Relaxed structures: CdZn3O4

One point defect at a time was put into CdZn3O4: O vacancy (site 3 of 4); Cd vacancy; Cd interstitial. The perfect cell has 32 atoms. Its lattice was held, and the atoms relaxed.

CdZn3O4 (P21), relaxed in r2SCAN:
{"group": "P2_1", "cell": {"a": 5.731, "b": 5.523, "c": 6.718, "beta": 90.08}, "sites": [["Cd", "2a", 0.4231, 0.8005, 0.6303], ["O", "2a", 0.0347, 0.8232, 0.6283], ["O", "2a", 0.0735, 0.8126, 0.1231], ["O", "2a", 0.4091, 0.2081, 0.644], ["O", "2a", 0.4173, 0.1715, 0.103], ["Zn", "2a", 0.063, 0.1901, 0.6299], ["Zn", "2a", 0.0716, 0.1824, 0.1186], ["Zn", "2a", 0.4239, 0.8117, 0.121]]}

CdZn3O4 (P21), relaxed in PBEsol:
{"group": "P2_1", "cell": {"a": 5.714, "b": 5.552, "c": 6.685, "beta": 90.1}, "sites": [["Cd", "2a", 0.4245, 0.8029, 0.63], ["O", "2a", 0.0357, 0.8245, 0.6282], ["O", "2a", 0.0735, 0.8143, 0.1231], ["O", "2a", 0.4092, 0.2053, 0.6438], ["O", "2a", 0.4175, 0.1698, 0.1036], ["Zn", "2a", 0.0621, 0.1892, 0.6297], ["Zn", "2a", 0.0706, 0.1816, 0.1189], ["Zn", "2a", 0.4248, 0.8125, 0.1209]]}

CdZn3O4 (P21), relaxed in r2SCAN+rVV10:
{"group": "P2_1", "cell": {"a": 5.738, "b": 5.42, "c": 6.739, "beta": 90.12}, "sites": [["Cd", "2a", 0.4204, 0.7939, 0.6302], ["O", "2a", 0.0349, 0.8207, 0.6282], ["O", "2a", 0.0743, 0.8096, 0.1233], ["O", "2a", 0.4085, 0.2127, 0.6436], ["O", "2a", 0.4157, 0.1759, 0.1028], ["Zn", "2a", 0.0641, 0.193, 0.63], ["Zn", "2a", 0.0723, 0.1857, 0.1184], ["Zn", "2a", 0.4224, 0.8085, 0.1213]]}

A neutral O vacancy (site 3 of 4) in CdZn3O4 (P21), 32-atom cell, relaxed in r2SCAN:
31
Lattice="-5.731 5.5231 0.0041 5.731 5.5231 -0.0041 0.0047 -5.5231 -6.7182" pbc="T T T"
O -3.328 -1.817 -6.154
O 0.468 -3.813 -5.915
Zn 0.435 -1.775 -5.889
O 2.44 -1.745 -5.895
O 0.45 1.69 -5.874
Zn 2.473 1.707 -5.91
Zn -3.233 1.775 -5.905
Zn 0.393 3.724 -5.948
Cd -2.612 -0.996 -4.295
O 3.433 1.087 -4.348
O -2.378 1.187 -4.262
Zn -0.295 6.503 -4.256
O -0.304 -1.012 -4.225
Zn -0.393 1.032 -4.223
O -0.169 4.503 -4.234
Cd -2.488 4.401 -3.922
Zn -0.01 -1.833 -2.53
Cd 2.482 1.645 -2.493
O 0.252 1.739 -2.508
Zn 0.394 3.765 -2.499
O 0.279 7.288 -2.504
Cd -3.158 2.177 -2.448
O 2.393 3.855 -2.382
Zn -2.394 4.439 -0.974
Zn -0.411 1 -0.809
O -0.367 4.454 -0.826
O 5.272 4.468 -0.845
Zn 3.209 4.559 -0.767
Zn -0.343 6.474 -0.797
O 3.322 6.527 -0.784
O -2.352 6.42 -0.682

A neutral O vacancy (site 3 of 4) in CdZn3O4 (P21), 32-atom cell, relaxed in PBEsol:
31
Lattice="-5.7141 5.5523 0.005 5.7141 5.5523 -0.005 0.0059 -5.5523 -6.6847" pbc="T T T"
O -3.313 -1.836 -6.113
O 0.462 -3.823 -5.883
Zn 0.433 -1.787 -5.86
O 2.438 -1.768 -5.866
Zn 2.468 1.718 -5.88
Zn -3.223 1.783 -5.874
Zn 0.39 3.743 -5.916
O 0.446 1.712 -5.848
Cd -2.6 -0.992 -4.267
O 3.416 1.065 -4.325
O -0.297 -1.004 -4.205
Zn -0.388 1.036 -4.203
O -2.373 1.184 -4.234
O -0.179 4.534 -4.212
Zn -0.293 6.534 -4.231
Cd -2.487 4.424 -3.898
Zn 0.009 -1.841 -2.518
Cd 2.479 1.66 -2.483
O 0.256 1.756 -2.496
Zn 0.385 3.779 -2.49
O 0.285 7.337 -2.493
Cd -3.14 2.195 -2.437
O 2.385 3.863 -2.373
Zn -2.391 4.459 -0.967
Zn -0.407 1.004 -0.807
O -0.366 4.489 -0.824
O 5.261 4.505 -0.843
Zn 3.199 4.585 -0.766
Zn -0.342 6.508 -0.798
O 3.308 6.555 -0.787
O -2.352 6.44 -0.681

A neutral O vacancy (site 3 of 4) in CdZn3O4 (P21), 32-atom cell, relaxed in r2SCAN+rVV10:
31
Lattice="-5.7376 5.4204 0.0059 5.7376 5.4204 -0.0059 0.0069 -5.4204 -6.7386" pbc="T T T"
O -3.349 -1.752 -6.18
Zn 0.39 3.664 -5.963
O 0.488 -3.765 -5.934
Zn 0.438 -1.733 -5.912
O 2.435 -1.681 -5.907
O 0.464 1.635 -5.889
Zn -3.231 1.736 -5.916
Zn 2.475 1.67 -5.93
O 3.455 1.122 -4.359
O -2.371 1.174 -4.273
Cd 3.139 4.403 -4.313
Zn -0.289 6.395 -4.27
O -0.305 -1.015 -4.24
Zn -0.394 1.02 -4.237
O -0.195 4.398 -4.247
Cd -2.497 4.328 -3.932
Zn 0.011 -1.791 -2.535
Cd 2.473 1.597 -2.498
O 0.255 1.686 -2.516
Cd -3.168 2.122 -2.456
Zn 0.387 3.708 -2.508
O 0.3 7.125 -2.511
O 2.377 3.809 -2.39
Zn -2.408 4.356 -0.987
Zn -0.407 0.99 -0.808
O -0.387 4.345 -0.829
O 5.267 4.361 -0.85
Zn 3.216 4.46 -0.774
Zn -0.338 6.36 -0.799
O 3.342 6.425 -0.78
O -2.337 6.333 -0.683

A neutral Cd vacancy in CdZn3O4 (P21), 32-atom cell, spin-polarized, relaxed in r2SCAN:
31
Lattice="-5.731 5.5231 0.0041 5.731 5.5231 -0.0041 0.0047 -5.5231 -6.7182" pbc="T T T"
O 2.353 -1.777 -6.023
O 2.437 3.711 -5.974
O 0.41 -3.806 -5.921
Zn 0.364 -1.731 -5.894
O 0.474 1.715 -5.894
Zn 2.483 1.714 -5.95
Zn -3.333 1.761 -5.898
Zn 0.437 3.762 -5.934
O 3.422 1.022 -4.424
O -2.31 1.283 -4.367
O -0.273 -0.976 -4.211
Zn -0.366 1.053 -4.235
Cd -2.364 4.214 -4.178
O -0.145 4.511 -4.2
Zn -0.346 6.555 -4.226
Cd -2.543 -0.909 -4.127
Cd 2.439 1.407 -2.528
O 0.23 1.748 -2.506
Zn -5.303 3.749 -2.498
Zn 0.421 3.747 -2.461
O 0.07 7.362 -2.525
O 2.397 3.703 -2.374
O -3.494 4.465 -2.376
Zn -0.446 0.989 -0.845
Zn -2.429 4.494 -0.773
O -0.42 4.489 -0.849
Zn 3.258 4.488 -0.849
O 5.295 4.46 -0.827
Zn -0.358 6.558 -0.828
O 3.342 6.432 -0.711
O -2.331 6.502 -0.6

A neutral Cd vacancy in CdZn3O4 (P21), 32-atom cell, spin-polarized, relaxed in PBEsol:
31
Lattice="-5.7141 5.5523 0.005 5.7141 5.5523 -0.005 0.0059 -5.5523 -6.6847" pbc="T T T"
O 2.361 -1.814 -5.992
O 2.429 3.714 -5.955
O 0.417 -3.818 -5.891
Zn 0.37 -1.753 -5.871
O 0.471 1.733 -5.859
Zn 2.48 1.722 -5.937
Zn 0.43 3.779 -5.9
Zn -3.302 1.757 -5.846
O 3.413 1.061 -4.386
O -2.313 1.203 -4.332
O -0.256 -0.987 -4.193
Zn -0.379 1.048 -4.214
Cd -2.373 4.32 -4.178
O -0.157 4.555 -4.18
Zn -0.336 6.606 -4.197
Cd -2.523 -0.956 -4.108
Cd 2.417 1.424 -2.506
O 0.221 1.766 -2.494
Zn -5.277 3.767 -2.483
Zn 0.403 3.764 -2.457
O 0.091 7.414 -2.507
O 2.379 3.71 -2.361
O -3.484 4.51 -2.37
Zn 3.247 4.516 -0.851
Zn -0.455 0.992 -0.835
Zn -2.423 4.534 -0.767
O -0.413 4.526 -0.844
O 5.287 4.484 -0.828
Zn -0.354 6.598 -0.827
O 3.331 6.441 -0.709
O -2.322 6.535 -0.608

A neutral Cd vacancy in CdZn3O4 (P21), 32-atom cell, spin-polarized, relaxed in r2SCAN+rVV10:
31
Lattice="-5.7376 5.4204 0.0059 5.7376 5.4204 -0.0059 0.0069 -5.4204 -6.7386" pbc="T T T"
O 2.33 -1.698 -6.046
Zn -3.342 1.733 -5.952
Zn 2.495 1.665 -5.95
Zn 0.45 3.704 -5.956
O 2.445 3.67 -5.955
O 0.412 -3.755 -5.929
Zn 0.356 -1.677 -5.893
O 0.493 1.663 -5.929
O 3.423 0.919 -4.456
O -2.293 1.437 -4.361
Zn -0.357 1.07 -4.256
O -0.312 -0.949 -4.217
O -0.134 4.388 -4.205
Zn -0.37 6.404 -4.248
Cd -2.581 -0.771 -4.122
Cd -2.339 3.931 -4.144
Cd 2.465 1.352 -2.571
O 0.26 1.698 -2.511
Zn -5.327 3.686 -2.513
Zn 0.448 3.686 -2.453
O 0.061 7.2 -2.55
O 2.418 3.657 -2.39
O -3.501 4.345 -2.377
Zn -0.438 0.991 -0.85
Zn -2.438 4.38 -0.773
O -0.432 4.377 -0.849
Zn 3.262 4.417 -0.843
O 5.296 4.363 -0.831
Zn -0.365 6.438 -0.837
O 3.359 6.365 -0.733
O -2.333 6.392 -0.627

A neutral Cd interstitial in CdZn3O4 (P21), 32-atom cell, relaxed in r2SCAN:
33
Lattice="-5.731 5.5231 0.0041 5.731 5.5231 -0.0041 0.0047 -5.5231 -6.7182" pbc="T T T"
O 2.401 -1.821 -6.216
Zn -3.385 1.698 -6.139
Zn 0.446 3.867 -6.054
O 0.378 1.819 -6.034
O 2.405 3.772 -5.967
Zn 0.459 -1.669 -5.875
O 0.374 -3.717 -5.834
Zn 2.399 1.776 -5.773
O -2.401 1.411 -4.468
Zn -0.461 1.317 -4.36
O 3.226 0.868 -4.265
Cd -2.336 3.967 -4.325
O -0.219 4.46 -4.299
Zn -0.474 6.42 -4.33
Cd -2.348 -0.891 -4.247
O 0.009 -0.707 -4.212
Cd 1.674 0.404 -2.725
O 0.119 1.928 -2.552
O 0.02 7.234 -2.551
Zn 0.174 -1.832 -2.537
Cd -3.468 1.506 -2.499
Cd 3.471 2.485 -2.527
Zn 0.472 3.87 -2.515
O -3.478 3.788 -2.42
O 2.144 4.794 -2.408
O 5.371 4.701 -0.911
O -2.552 6.38 -0.948
Zn -0.474 1.26 -0.789
Zn -2.411 4.279 -0.837
O -0.465 4.42 -0.812
Zn 3.315 4.738 -0.824
Zn -0.459 6.398 -0.796
O 3.341 6.721 -0.621

A neutral Cd interstitial in CdZn3O4 (P21), 32-atom cell, relaxed in PBEsol:
33
Lattice="-5.7141 5.5523 0.005 5.7141 5.5523 -0.005 0.0059 -5.5523 -6.6847" pbc="T T T"
O 2.39 -1.833 -6.17
Zn -3.38 1.717 -6.107
O 0.375 1.837 -5.997
Zn 0.442 3.88 -6.014
O 2.404 3.775 -5.94
O 0.364 -3.725 -5.811
Zn 0.446 -1.68 -5.848
Zn 2.391 1.784 -5.752
O -2.401 1.412 -4.44
Cd -2.333 -0.881 -4.253
Zn -0.462 1.32 -4.33
Cd -2.324 3.999 -4.296
O -0.22 4.503 -4.27
Zn -0.469 6.463 -4.308
O -0.016 -0.721 -4.189
O 3.22 0.903 -4.236
Cd 1.675 0.403 -2.713
Zn 0.186 -1.838 -2.516
Cd -3.461 1.497 -2.49
O 0.131 1.939 -2.537
Cd 3.452 2.508 -2.514
Zn 0.477 3.882 -2.503
O 0.025 7.289 -2.539
O -3.46 3.802 -2.411
O 2.171 4.78 -2.42
O 5.352 4.72 -0.9
O -2.547 6.417 -0.938
Zn -0.474 1.249 -0.791
Zn -2.401 4.315 -0.835
O -0.455 4.466 -0.818
Zn 3.311 4.746 -0.811
Zn -0.462 6.445 -0.79
O 3.32 6.726 -0.627

A neutral Cd interstitial in CdZn3O4 (P21), 32-atom cell, relaxed in r2SCAN+rVV10:
33
Lattice="-5.7376 5.4204 0.0059 5.7376 5.4204 -0.0059 0.0069 -5.4204 -6.7386" pbc="T T T"
O 2.408 -1.779 -6.231
Zn -3.395 1.637 -6.156
O 0.375 1.785 -6.056
Zn 0.443 3.828 -6.073
O 2.394 3.739 -5.987
O 0.38 -3.661 -5.853
Zn 0.475 -1.622 -5.89
Zn 2.384 1.743 -5.79
O -2.4 1.391 -4.486
Zn -0.458 1.316 -4.375
Cd -2.31 -0.895 -4.276
O 3.222 0.859 -4.283
Cd -2.343 3.879 -4.329
O -0.223 4.369 -4.309
Zn -0.493 6.32 -4.347
O 0.038 -0.689 -4.223
Cd 1.674 0.409 -2.734
O 0.103 1.895 -2.564
O 0.024 7.066 -2.554
Zn 0.177 -1.803 -2.545
Cd -3.478 1.444 -2.522
Cd 3.482 2.447 -2.519
Zn 0.465 3.825 -2.525
O -3.486 3.705 -2.425
O 2.191 4.638 -2.411
O -2.554 6.262 -0.955
O 5.372 4.618 -0.923
Zn -0.479 1.274 -0.796
Zn -2.41 4.152 -0.847
O -0.467 4.31 -0.811
Zn 3.336 4.664 -0.801
Zn -0.474 6.282 -0.788
O 3.34 6.646 -0.63
